Relaxed structures from a DFT study of Zn on Ge's site in Ge (Fd-3m)

They can include metastable forms, forms that only their symmetry keeps from distorting, and reference structures, such as a clean host or a free molecule. Many lattices were held, and may come from another functional.

A supercell with the defect (63 Ge and 1 Zn atoms, charge -2), relaxed in r2SCAN:
64
Lattice="0 0 11.3609 0 -11.3609 0 11.3609 0 0" pbc="T T T"
Zn 0.71 -10.652 0.71
Ge 6.391 -10.651 0.71
Ge 3.538 -7.824 0.671
Ge 9.245 -7.823 0.748
Ge 0.711 -4.971 0.71
Ge 6.391 -4.971 0.71
Ge 3.538 -2.118 0.748
Ge 9.243 -2.119 0.671
Ge 10.697 -9.277 2.085
Ge 4.95 -9.233 2.128
Ge 2.127 -6.409 2.128
Ge 7.808 -6.388 2.121
Ge 4.972 -3.552 2.122
Ge 10.653 -3.531 2.128
Ge 2.084 -0.663 2.084
Ge 7.829 -0.707 2.128
Ge 3.539 -10.689 3.538
Ge 9.244 -10.613 3.538
Ge 0.673 -7.823 3.538
Ge 6.389 -7.817 3.543
Ge 3.544 -4.972 3.544
Ge 9.238 -4.97 3.544
Ge 0.749 -2.118 3.537
Ge 6.392 -2.124 3.544
Ge 2.127 -9.233 4.952
Ge 7.807 -9.24 4.974
Ge 4.966 -6.393 4.967
Ge 10.66 -6.388 4.974
Ge 2.12 -3.552 4.973
Ge 7.814 -3.546 4.966
Ge 4.972 -0.7 4.974
Ge 10.654 -0.707 4.952
Ge 0.711 -10.651 6.391
Ge 6.391 -10.651 6.39
Ge 3.545 -7.817 6.388
Ge 9.238 -7.818 6.391
Ge 0.71 -4.971 6.39
Ge 6.391 -4.971 6.39
Ge 3.544 -2.124 6.391
Ge 9.238 -2.125 6.388
Ge 4.973 -9.239 7.809
Ge 10.654 -9.233 7.831
Ge 2.12 -6.387 7.809
Ge 7.815 -6.394 7.815
Ge 10.66 -3.552 7.809
Ge 4.965 -3.545 7.815
Ge 2.126 -0.707 7.831
Ge 7.808 -0.7 7.808
Ge 9.243 -10.69 9.243
Ge 3.539 -10.613 9.243
Ge 0.749 -7.823 9.243
Ge 6.394 -7.817 9.237
Ge 3.545 -4.969 9.236
Ge 9.238 -4.973 9.236
Ge 0.671 -2.118 9.243
Ge 6.389 -2.125 9.236
Ge 2.082 -9.277 10.698
Ge 7.83 -9.233 10.655
Ge 4.973 -6.388 10.661
Ge 10.654 -6.409 10.654
Ge 7.807 -3.553 10.66
Ge 2.126 -3.531 10.655
Ge 4.951 -0.707 10.655
Ge 10.696 -0.663 10.698

A supercell with the defect (215 Ge and 1 Zn atoms, charge -2), relaxed in r2SCAN:
216
Lattice="0 0 17.0413 0 -17.0413 0 17.0413 0 0" pbc="T T T"
Zn 0.711 -16.332 0.709
Ge 6.376 -16.332 0.709
Ge 12.087 -16.332 0.709
Ge 3.539 -13.504 0.669
Ge 9.231 -13.494 0.709
Ge 14.924 -13.504 0.75
Ge 0.711 -10.667 0.709
Ge 6.397 -10.646 0.706
Ge 12.066 -10.646 0.713
Ge 3.548 -7.811 0.709
Ge 9.231 -7.811 0.709
Ge 14.914 -7.811 0.709
Ge 0.711 -4.955 0.709
Ge 6.397 -4.977 0.713
Ge 12.066 -4.977 0.706
Ge 3.539 -2.119 0.75
Ge 9.231 -2.128 0.709
Ge 14.924 -2.119 0.669
Ge 16.376 -14.955 2.086
Ge 4.943 -14.913 2.128
Ge 10.656 -14.913 2.128
Ge 2.127 -12.097 2.128
Ge 7.807 -12.073 2.131
Ge 13.486 -12.066 2.12
Ge 4.967 -9.233 2.131
Ge 10.647 -9.226 2.13
Ge 16.333 -9.236 2.128
Ge 2.127 -6.384 2.128
Ge 7.813 -6.393 2.13
Ge 13.493 -6.387 2.131
Ge 4.974 -3.554 2.12
Ge 10.653 -3.547 2.131
Ge 16.333 -3.522 2.128
Ge 2.085 -0.664 2.086
Ge 7.804 -0.707 2.128
Ge 13.517 -0.707 2.128
Ge 3.539 -16.372 3.537
Ge 9.231 -16.332 3.547
Ge 14.924 -16.292 3.537
Ge 0.671 -13.504 3.537
Ge 6.38 -13.502 3.54
Ge 12.077 -13.492 3.55
Ge 3.541 -10.662 3.54
Ge 9.231 -10.653 3.549
Ge 14.912 -10.657 3.55
Ge 0.711 -7.811 3.547
Ge 6.389 -7.812 3.549
Ge 12.074 -7.811 3.549
Ge 3.551 -4.966 3.55
Ge 9.232 -4.969 3.549
Ge 14.922 -4.96 3.54
Ge 0.751 -2.119 3.537
Ge 6.386 -2.131 3.55
Ge 12.082 -2.121 3.54
Ge 2.127 -14.913 4.944
Ge 16.333 -0.707 4.944
Ge 7.807 -14.91 4.968
Ge 13.486 -14.921 4.975
Ge 4.965 -12.075 4.966
Ge 10.651 -12.073 4.969
Ge 16.342 -12.066 4.975
Ge 2.13 -9.233 4.968
Ge 7.808 -9.232 4.97
Ge 13.493 -9.231 4.969
Ge 4.967 -6.389 4.969
Ge 10.652 -6.388 4.97
Ge 16.33 -6.387 4.968
Ge 2.119 -3.554 4.975
Ge 7.809 -3.547 4.969
Ge 13.495 -3.545 4.966
Ge 4.974 -0.698 4.975
Ge 10.653 -0.71 4.968
Ge 0.711 -16.332 6.374
Ge 6.397 -16.335 6.396
Ge 12.066 -16.329 6.396
Ge 3.541 -13.502 6.379
Ge 9.231 -13.493 6.388
Ge 14.912 -13.492 6.384
Ge 6.388 -10.655 6.386
Ge 12.073 -10.653 6.388
Ge 0.707 -10.646 6.396
Ge 3.55 -7.812 6.388
Ge 9.231 -7.811 6.388
Ge 14.913 -7.811 6.388
Ge 0.714 -4.977 6.396
Ge 6.39 -4.969 6.388
Ge 12.075 -4.967 6.386
Ge 3.551 -2.131 6.384
Ge 9.232 -2.13 6.388
Ge 14.922 -2.121 6.379
Ge 4.967 -14.91 7.808
Ge 10.647 -14.911 7.815
Ge 16.333 -14.913 7.805
Ge 2.13 -12.073 7.808
Ge 7.808 -12.072 7.81
Ge 13.493 -12.073 7.81
Ge 4.968 -9.232 7.81
Ge 10.651 -9.231 7.81
Ge 16.331 -9.226 7.815
Ge 2.129 -6.393 7.815
Ge 7.809 -6.389 7.81
Ge 13.492 -6.388 7.81
Ge 4.967 -3.547 7.81
Ge 10.652 -3.548 7.81
Ge 16.33 -3.547 7.808
Ge 2.127 -0.707 7.805
Ge 7.813 -0.709 7.815
Ge 13.493 -0.71 7.808
Ge 3.548 -16.332 9.23
Ge 9.231 -16.332 9.23
Ge 14.914 -16.332 9.23
Ge 0.711 -13.494 9.23
Ge 6.389 -13.493 9.229
Ge 12.074 -13.493 9.231
Ge 3.55 -10.653 9.229
Ge 9.231 -10.653 9.23
Ge 14.913 -10.653 9.231
Ge 0.711 -7.811 9.23
Ge 6.39 -7.811 9.23
Ge 12.073 -7.811 9.23
Ge 3.55 -4.969 9.231
Ge 9.231 -4.97 9.23
Ge 14.913 -4.969 9.229
Ge 0.711 -2.128 9.23
Ge 6.389 -2.13 9.231
Ge 12.074 -2.13 9.229
Ge 7.813 -14.911 10.648
Ge 2.129 -9.226 10.648
Ge 16.331 -6.393 10.648
Ge 10.647 -0.709 10.648
Ge 2.127 -14.913 10.658
Ge 13.493 -14.91 10.655
Ge 4.967 -12.073 10.652
Ge 10.652 -12.072 10.653
Ge 16.33 -12.073 10.655
Ge 7.809 -9.231 10.652
Ge 13.492 -9.232 10.653
Ge 4.968 -6.388 10.653
Ge 10.651 -6.389 10.652
Ge 2.13 -3.547 10.655
Ge 7.808 -3.548 10.653
Ge 13.493 -3.547 10.652
Ge 4.967 -0.71 10.655
Ge 16.333 -0.707 10.658
Ge 0.711 -16.332 12.086
Ge 6.397 -16.329 12.064
Ge 12.066 -16.335 12.064
Ge 3.551 -13.492 12.076
Ge 9.232 -13.493 12.072
Ge 14.922 -13.502 12.081
Ge 6.39 -10.653 12.072
Ge 12.075 -10.655 12.074
Ge 0.714 -10.646 12.064
Ge 3.55 -7.811 12.072
Ge 9.231 -7.811 12.072
Ge 14.913 -7.812 12.072
Ge 0.707 -4.977 12.064
Ge 6.388 -4.967 12.074
Ge 12.073 -4.969 12.072
Ge 3.541 -2.121 12.081
Ge 9.231 -2.13 12.072
Ge 14.912 -2.131 12.076
Ge 4.974 -14.921 13.487
Ge 10.653 -14.91 13.494
Ge 16.333 -14.913 13.519
Ge 2.119 -12.066 13.487
Ge 7.809 -12.073 13.494
Ge 13.495 -12.075 13.496
Ge 4.967 -9.231 13.494
Ge 10.652 -9.232 13.493
Ge 16.33 -9.233 13.494
Ge 2.13 -6.387 13.494
Ge 7.808 -6.388 13.493
Ge 13.493 -6.389 13.494
Ge 16.342 -3.554 13.487
Ge 4.965 -3.545 13.496
Ge 10.651 -3.547 13.494
Ge 2.127 -0.707 13.519
Ge 7.807 -0.71 13.494
Ge 13.486 -0.698 13.487
Ge 14.924 -16.372 14.923
Ge 3.539 -16.292 14.923
Ge 9.231 -16.332 14.913
Ge 0.751 -13.504 14.923
Ge 6.386 -13.492 14.91
Ge 12.082 -13.502 14.92
Ge 3.551 -10.657 14.91
Ge 9.232 -10.653 14.911
Ge 14.922 -10.662 14.92
Ge 0.711 -7.811 14.913
Ge 6.389 -7.811 14.911
Ge 12.074 -7.812 14.911
Ge 3.541 -4.96 14.92
Ge 9.231 -4.969 14.911
Ge 14.912 -4.966 14.91
Ge 0.671 -2.119 14.923
Ge 6.38 -2.121 14.92
Ge 12.077 -2.131 14.91
Ge 7.804 -14.913 16.334
Ge 13.517 -14.913 16.335
Ge 4.974 -12.066 16.343
Ge 10.653 -12.073 16.332
Ge 16.333 -12.097 16.335
Ge 2.127 -9.236 16.334
Ge 7.813 -9.226 16.333
Ge 13.493 -9.233 16.332
Ge 4.967 -6.387 16.332
Ge 10.647 -6.393 16.333
Ge 16.333 -6.384 16.334
Ge 13.486 -3.554 16.343
Ge 2.127 -3.522 16.335
Ge 7.807 -3.547 16.332
Ge 4.943 -0.707 16.335
Ge 10.656 -0.707 16.334
Ge 2.085 -14.955 16.377
Ge 16.376 -0.664 16.377

A supercell with the defect (63 Ge and 1 Zn atoms, charge -2), relaxed in HSE06 with r2SCAN's correction to the forces for the k-mesh:
64
Lattice="0 0 11.3504 0 -11.3504 0 11.3504 0 0" pbc="T T T"
Zn 0.71 -10.641 0.711
Ge 6.385 -10.642 0.709
Ge 3.538 -7.814 0.67
Ge 9.232 -7.813 0.748
Ge 0.71 -4.966 0.709
Ge 6.385 -4.966 0.708
Ge 3.539 -2.12 0.746
Ge 9.233 -2.119 0.67
Ge 10.678 -9.259 2.092
Ge 4.946 -9.224 2.126
Ge 2.124 -6.403 2.126
Ge 7.798 -6.38 2.121
Ge 4.969 -3.55 2.12
Ge 10.643 -3.527 2.127
Ge 2.089 -0.67 2.09
Ge 7.822 -0.705 2.126
Ge 3.538 -10.681 3.536
Ge 9.232 -10.603 3.538
Ge 0.671 -7.813 3.537
Ge 6.383 -7.811 3.54
Ge 3.541 -4.969 3.54
Ge 9.229 -4.965 3.54
Ge 0.749 -2.119 3.537
Ge 6.387 -2.123 3.539
Ge 2.124 -9.225 4.947
Ge 10.643 -0.706 4.948
Ge 7.798 -9.23 4.971
Ge 4.961 -6.388 4.963
Ge 10.649 -6.379 4.971
Ge 2.118 -3.551 4.97
Ge 7.806 -3.542 4.962
Ge 4.969 -0.7 4.971
Ge 0.71 -10.642 6.384
Ge 6.385 -10.642 6.384
Ge 3.541 -7.811 6.382
Ge 9.229 -7.811 6.386
Ge 0.711 -4.967 6.384
Ge 6.386 -4.967 6.384
Ge 3.542 -2.123 6.385
Ge 9.229 -2.123 6.382
Ge 4.969 -9.23 7.8
Ge 10.643 -9.224 7.824
Ge 2.118 -6.38 7.8
Ge 7.807 -6.388 7.808
Ge 4.961 -3.542 7.808
Ge 10.649 -3.55 7.8
Ge 2.125 -0.706 7.823
Ge 7.8 -0.699 7.801
Ge 9.234 -10.681 9.232
Ge 3.538 -10.604 9.231
Ge 0.749 -7.814 9.232
Ge 6.387 -7.811 9.228
Ge 3.542 -4.965 9.227
Ge 9.229 -4.968 9.228
Ge 0.672 -2.12 9.231
Ge 6.384 -2.123 9.227
Ge 7.822 -9.224 10.646
Ge 10.643 -6.402 10.645
Ge 2.125 -3.528 10.644
Ge 4.947 -0.706 10.644
Ge 2.089 -9.261 10.681
Ge 4.969 -6.38 10.651
Ge 7.799 -3.55 10.651
Ge 10.681 -0.67 10.682

A supercell with the defect (63 Ge and 1 Zn atoms, charge -2), relaxed in PBEsol with r2SCAN's correction to the forces for the k-mesh:
64
Lattice="0 0 11.4023 0 -11.4023 0 11.4023 0 0" pbc="T T T"
Zn 0.712 -10.693 0.712
Ge 6.416 -10.69 0.712
Ge 3.55 -7.854 0.672
Ge 0.714 -4.989 0.712
Ge 6.414 -4.99 0.713
Ge 9.278 -2.126 0.671
Ge 9.281 -7.853 0.752
Ge 3.551 -2.124 0.752
Ge 4.968 -9.267 2.135
Ge 10.743 -9.316 2.086
Ge 2.134 -6.433 2.136
Ge 7.836 -6.411 2.13
Ge 4.99 -3.564 2.13
Ge 10.691 -3.541 2.136
Ge 2.084 -0.658 2.087
Ge 7.86 -0.709 2.136
Ge 3.551 -10.73 3.548
Ge 9.28 -10.65 3.549
Ge 0.674 -7.854 3.549
Ge 0.753 -2.124 3.548
Ge 6.413 -7.847 3.556
Ge 3.558 -4.991 3.556
Ge 9.272 -4.988 3.556
Ge 6.416 -2.132 3.556
Ge 2.134 -9.267 4.969
Ge 7.836 -9.273 4.991
Ge 4.984 -6.417 4.986
Ge 10.699 -6.411 4.992
Ge 2.127 -3.564 4.992
Ge 7.842 -3.559 4.985
Ge 4.99 -0.702 4.992
Ge 10.692 -0.709 4.97
Ge 0.714 -10.69 6.413
Ge 6.414 -10.69 6.413
Ge 3.557 -7.847 6.412
Ge 9.272 -7.847 6.415
Ge 0.714 -4.99 6.413
Ge 6.415 -4.989 6.413
Ge 3.557 -2.132 6.414
Ge 9.271 -2.132 6.411
Ge 4.99 -9.272 7.839
Ge 2.127 -6.411 7.839
Ge 7.842 -6.417 7.844
Ge 4.983 -3.558 7.843
Ge 10.697 -3.565 7.837
Ge 7.835 -0.702 7.837
Ge 10.692 -9.266 7.861
Ge 2.134 -0.708 7.861
Ge 9.279 -10.731 9.277
Ge 3.55 -10.65 9.279
Ge 0.754 -7.855 9.279
Ge 6.416 -7.846 9.271
Ge 3.557 -4.988 9.271
Ge 9.271 -4.991 9.27
Ge 0.673 -2.126 9.276
Ge 6.412 -2.132 9.27
Ge 2.083 -9.317 10.746
Ge 7.86 -9.266 10.693
Ge 4.99 -6.411 10.7
Ge 10.692 -6.432 10.694
Ge 7.835 -3.565 10.7
Ge 2.134 -3.541 10.694
Ge 4.968 -0.708 10.694
Ge 10.741 -0.661 10.742
